Crystal record: Cu2ZnGeSeS3 (Cm)

This crystal was modelled from Cu2ZnGeSe4 (I-42m) by replacing 75% of the Se by S in an ordered pattern.

We optimised the atoms and lattice with plane-wave r2SCAN, keeping the symmetry. For comparison we relaxed it with the hybrid HSE06 and PBEsol.

Computing times, on virtual CPUs of a shared AMD EPYC server
Method | k-points | One run
r2SCAN | 6×6×6 | 1.8 min on 1 CPU
PBEsol | 6×6×6 | 66 s on 1 CPU
r2SCAN+rVV10 | 6×6×6 | 63 s on 1 CPU
HSE06 | 3×3×3 | 89 s on 1 CPU
One run is the wall time to compute the 8-atom cell from scratch, at fixed geometry with those k-points, plus any analysis of its bands, orbitals and charges, which differs between methods. Semilocal runs correct the energies, forces and stresses of HSE06 for a coarse k-mesh, and a single run's time leaves them out.

The formation energy's elemental references include the S8 molecule. The HSE06 k-mesh is coarse, which can put its gap about 0.1 eV off.

data_Cu2ZnGeSeS3
_symmetry_space_group_name_H-M 'Cm'
_symmetry_Int_Tables_number 8
_cell_length_a 7.595
_cell_length_b 7.541
_cell_length_c 6.576
_cell_angle_alpha 90
_cell_angle_beta 125.01
_cell_angle_gamma 90
loop_
_atom_site_label
_atom_site_fract_x
_atom_site_fract_y
_atom_site_fract_z
Cu1 0.4937 0.2344 0.4886
Zn1 0.9991 0 0.0098
Ge1 0.5077 0 0.0048
S1 0.1291 0.2586 0.2572
S2 0.6215 0 0.7536
Se1 0.126 0 0.7403

Property | Method and value
Band gap (eV) | r2SCAN gives 0.59, HSE06 gives 1.46, PBEsol gives 0.21
Formation energy (eV/atom) | r2SCAN gives −0.539, HSE06 gives −0.558, PBEsol gives −0.450
Volume per atom (Å³) | r2SCAN gives 19.28, HSE06 gives 19.65, PBEsol gives 18.92
Bulk modulus (GPa) | PBEsol gives 81
Harmonic-mean electron mass (m_e) | r2SCAN gives 0.137, HSE06 gives 0.180
Harmonic-mean hole mass (m_e) | r2SCAN gives 0.34, HSE06 gives 0.42

In r2SCAN the gap is direct; the valence edge is mainly Cu d, S p and Se p.

At 0 K, r2SCAN finds no imaginary vibration at the zone centre. Its r2SCAN energy of mixing from Cu2ZnGeSe4 and Cu2ZnGeS4 in the I-42m structure is +5 meV/atom.